Relaxed structures: Ti3Bi

One point defect at a time was put into Ti3Bi: Ti vacancy; Bi vacancy. The perfect cell has 32 atoms. Its lattice was held, and the atoms relaxed.

A neutral Ti vacancy in Ti3Bi (Pm-3n), 32-atom cell, relaxed in r2SCAN (VASP):
{"group": "I-4m2", "cell": {"a": 10.582, "c": 10.582}, "sites": [["Bi", "8i", 0, 0.2467, 0.3741], ["Bi", "8i", 0, 0.2475, 0.8797], ["Ti", "2b", 0, 0, 0.5], ["Ti", "2c", 0, 0.5, 0.25], ["Ti", "2d", 0, 0.5, 0.75], ["Ti", "4e", 0, 0, 0.2381], ["Ti", "4f", 0, 0.5, 0.5016], ["Ti", "16j", 0.1238, 0.2492, 0.6265], ["Ti", "16j", 0.1284, 0.2556, 0.1289]]}

A neutral Ti vacancy in Ti3Bi (Pm-3n), 32-atom cell, relaxed in PBEsol (Quantum ESPRESSO):
{"group": "I-4m2", "cell": {"a": 10.481, "c": 10.481}, "sites": [["Bi", "8i", 0, 0.2457, 0.8806], ["Bi", "8i", 0, 0.2475, 0.3756], ["Ti", "2b", 0, 0, 0.5], ["Ti", "2c", 0, 0.5, 0.25], ["Ti", "2d", 0, 0.5, 0.75], ["Ti", "4e", 0, 0, 0.2418], ["Ti", "4f", 0, 0.5, 0.504], ["Ti", "16j", 0.1244, 0.2497, 0.6276], ["Ti", "16j", 0.1279, 0.2554, 0.1297]]}

A neutral Bi vacancy in Ti3Bi (Pm-3n), 32-atom cell, relaxed in r2SCAN (VASP):
{"group": "Im-3", "cell": {"a": 10.582}, "sites": [["Bi", "6b", 0, 0, 0.5], ["Bi", "8c", 0.25, 0.25, 0.25], ["Ti", "24g", 0, 0.1218, 0.243], ["Ti", "24g", 0, 0.3728, 0.2485]]}

A neutral Bi vacancy in Ti3Bi (Pm-3n), 32-atom cell, relaxed in PBEsol (Quantum ESPRESSO):
{"group": "Im-3", "cell": {"a": 10.481}, "sites": [["Bi", "6b", 0, 0, 0.5], ["Bi", "8c", 0.25, 0.25, 0.25], ["Ti", "24g", 0, 0.1213, 0.2427], ["Ti", "24g", 0, 0.3722, 0.2486]]}
